Relaxed structures: Te4Se5

The amount of I in Te4Se5 was varied, by putting it in place of one Te atom (site 4 of 4) in cells of 36 and 9 atoms. In each cell the atoms and the lattice relaxed.

I substituting for Te (site 4 of 4) in Te4Se5 (P1), 6.25% I, relaxed in PBEsol (GPAW):
36
Lattice="8.2892 -0.0737 -5.4723 4.2743 -7.2855 5.5736 -2.1197 -3.5742 -11.0669" pbc="T T T"
Se 7.765 -6.339 -12.78
Te 5.717 -2.713 -12.809
Te 7.785 -8.34 -11.021
Te 1.542 -4.621 -10.99
Se 5.617 -4.578 -10.951
Se 5.243 -7.291 -9.223
Se 9.348 -7.302 -9.09
Te 7.283 -3.653 -9.095
Se 3.119 -3.604 -9.1
Se -0.655 -3.537 -8.932
Se 7.825 -6.413 -7.376
Te 3.634 -6.301 -7.362
Se 1.514 -2.755 -7.381
Se 5.74 -9.943 -7.343
Se 5.693 -2.707 -7.257
Te 7.801 -8.302 -5.49
Se 3.602 -8.183 -5.533
Te 1.482 -4.692 -5.473
Te 5.732 -4.689 -5.476
Se 9.831 -4.572 -5.485
I 7.999 -0.821 -5.313
Te 5.281 -7.326 -3.677
Se 9.472 -7.304 -3.689
Se 3.157 -3.682 -3.698
Se 7.274 -3.756 -3.522
Se 5.759 -2.817 -1.861
Te 1.601 -2.615 -1.883
Se 3.684 -6.344 -1.811
Te 7.823 -6.331 -1.827
Te 3.7 -8.283 0.023
Te 5.692 -4.693 0.034
Se 7.805 -8.205 0.058
Te 3.207 -3.614 1.836
Se 5.23 -7.135 1.917
Te 9.449 -7.336 1.956
Se 3.638 -6.109 3.364

I substituting for Te (site 4 of 4) in Te4Se5 (P1), 25% I, relaxed in PBEsol (GPAW):
9
Lattice="1.9386 3.8045 -5.4296 1.9259 -3.9297 -5.5529 -4.1073 -0.1418 -5.5997" pbc="T T T"
Te -0.693 0.889 -12.881
Se -0.73 -1.075 -11.012
Te 0.846 -0.053 -9.175
Se -0.735 -3.851 -9.082
Se 1.223 -2.941 -7.893
Se -0.766 0.803 -7.359
Te -0.632 -1.252 -5.584
I 1.505 2.723 -5.218
Se 0.937 -0.24 -3.678
